Crystal record: RbYIn2F6 (R3)

This crystal was modelled from RbYIn2Cl6 (R3) by replacing Cl by F. Relaxed with PBEsol (VASP) in place of PBEsol (our DFT code), this cell has proportions that differ by 4%, so its geometry is uncertain.

Our DFT code relaxed the cell in PBEsol, with our DFT code's soft PAW datasets, plane waves to 420 eV, Gaussian smearing of 0.02 eV. That geometry also served for the hybrid HSE06 (VASP). A copy was also relaxed with the machine-learned potential SevenNet-0.

Computing times, on virtual CPUs of a shared AMD EPYC server
Method | k-points | One run
PBEsol (our DFT code) | 5×5×5 | 27 s on 1 CPU
TM (VASP) | 5×5×5 | not given
HSE06 (VASP) | 3×3×3 | not given
HISS (our DFT code) | 3×3×3 | 60 s on 1 CPU
HSE06+BSE (VASP) | 5×5×5 | not given
SevenNet-0 | n/a | under 1 s on 1 CPU
One run is the wall time to compute the 10-atom cell from scratch, at fixed geometry with those k-points, plus any analysis of its bands, orbitals and charges, which differs between methods. The time of a method with +BSE in its name includes its semilocal bands and screening, but not the run whose gap it borrows.

Property | Method and value
Band gap (eV) | PBEsol gives 3.37, HSE06 gives 4.26
Formation energy (eV/atom) | PBEsol gives −2.786, SevenNet-0 gives −2.818
Volume per atom (Å³) | PBEsol gives 21.18, SevenNet-0 gives 23.69
Mean static permittivity | PBEsol gives 12.9

In PBEsol the valence edge is mainly In s and F p; the conduction edge is mainly In p. In VASP, PBEsol gives a volume per atom of 20.34 Å³. r2SCAN in our DFT code has no result, as its relaxation didn't settle in 14 steps. Excitons were added by the Bethe-Salpeter equation (HSE06+BSE, in VASP), on r2SCAN bands moved rigidly to the gap of HSE06. In tests, such excitons' binding energies lay 10 to 90% above those of published calculations. The ions are held still. In a polar crystal their screening weakens the real binding, at times severalfold if it is well under 1 eV. The equation's k-mesh and limited bands can put its refractive index 5% off, or 10% near the absorption edge. HSE06's gap is often 1 to 3 eV too narrow in a wide-gap crystal, and about 1 eV in a thin film, which puts the excitons too low by as much, and an index up to 15% too high. In HSE06+BSE, the lowest direct exciton's binding energy is 0.76 eV, the lowest bright exciton's energy is 3.51 eV and the mean refractive index at 589 nm is 1.97. The binding energy counts from the smallest direct gap, and that exciton is bright.

At 0 K, PBEsol finds no imaginary vibration at the zone centre.

The crystal is trigonal (R3). Its primitive cell in JSON:
{"lattice_angstrom": [[3.3508, 1.9346, 5.4458], [-3.3508, 1.9346, 5.4458], [0.0, -3.8692, 5.4458]], "species": ["F", "F", "F", "F", "F", "F", "Rb", "Y", "In", "In"], "fractional": [[0.2319, 0.3296, 0.7742], [0.3296, 0.7742, 0.2319], [0.7742, 0.2319, 0.3296], [0.6281, 0.3515, 0.8148], [0.3515, 0.8148, 0.6281], [0.8148, 0.6281, 0.3515], [0.9882, 0.9882, 0.9882], [0.5026, 0.5026, 0.5026], [0.7105, 0.7105, 0.7105], [0.2112, 0.2112, 0.2112]]}